Crystal record: MoPt3Cu2 (P4/mmm)

The starting structure is a calculated one from the Alexandria database (agm005772613).

How was it computed?
Our DFT code relaxed the cell in r2SCAN, with our DFT code's soft PAW datasets, plane waves to 500 eV, Gaussian smearing of 0.1 eV. A copy was also relaxed with the hybrid HSE06 (our DFT code).

Computing times, on virtual CPUs of a shared AMD EPYC server
Method | k-points | One run
r2SCAN (our DFT code) | 13×13×3 | 28 s on 1 CPU
LAK (VASP) | 13×13×3 | not given
mBEEF (VASP) | 13×13×3 | not given
HSE06 (our DFT code) | 11×11×3 | 34 s on 4 CPUs
One run is the wall time to compute the 6-atom cell from scratch, at fixed geometry with those k-points, plus any analysis of its bands, orbitals and charges, which differs between methods.

The plasma energy is the unscreened one, from the bands' slopes on the Fermi surface, which was sampled on a fine grid of its own, and not on the k-mesh. It is not the plasmon's energy, which is shifted by transitions between bands. Among metals that have been measured, Drude fits to optical data mostly come within 10% of such values for simple and noble metals. They are up to about 40% lower for transition metals and their compounds, and lower still for strongly correlated ones. The mean over directions is a root mean square. Spin-orbit coupling can matter with Pt: in tests on metals with 5d elements, it lowered the plasma energy by 5% typically and 17% at most. The product ρλ of resistivity and mean free path follows from the Fermi surface alone, which was sampled on a fine grid of its own, and not on the k-mesh. It assumes one mean free path λ for all electrons, and gives neither ρ nor λ by itself. The smaller it is, the less resistivity a thin film's or wire's surfaces add. As a guide to real films it is rough: among metals that have been measured, fits to resistivity against thickness match it for some, and are larger for most, at times tenfold. The mean over directions is a harmonic one, and can be far from the value in any one direction: here the values in the basal plane and along c differ by a factor of up to 1.9. Spin-orbit coupling can matter with Pt: in tests on W and Pt, it raised ρλ by 10 to 25%. HSE06 tends to make a metal's bands too wide and its moments too large, so a GGA is often nearer to measurement.

What does the calculation predict?
Property | Method and value
Formation energy (eV/atom) | r2SCAN gives −0.256, HSE06 gives −0.273
Volume per atom (Å³) | r2SCAN gives 14.01, HSE06 gives 14.03
Drude plasma energy (mean over directions), in eV | r2SCAN gives 5.63
Resistivity times mean free path, ρλ (mean over directions), in 10⁻¹⁶ Ω m² | r2SCAN gives 9.00

It has no band gap in r2SCAN, and the states at the Fermi level are mainly Pt d and Mo d. It has none in HSE06 either.

What is known of its stability?
At 0 K, PBEsol in our DFT code finds no imaginary vibration in a supercell of 300 atoms, though the machine-learned potential PET-MAD-S 1.6 finds a vibration that is very soft or unstable.

Where are the atoms?
The crystal is tetragonal (P4/mmm). Its primitive cell in extended XYZ format, in Å:
6
Lattice="2.7645 0 0 0 2.7645 0 0 0 10.9997" pbc="T T T"
Cu 0 0 3.758
Cu 0 0 7.241
Mo 0 0 0
Pt 1.382 1.382 5.5
Pt 1.382 1.382 1.922
Pt 1.382 1.382 9.078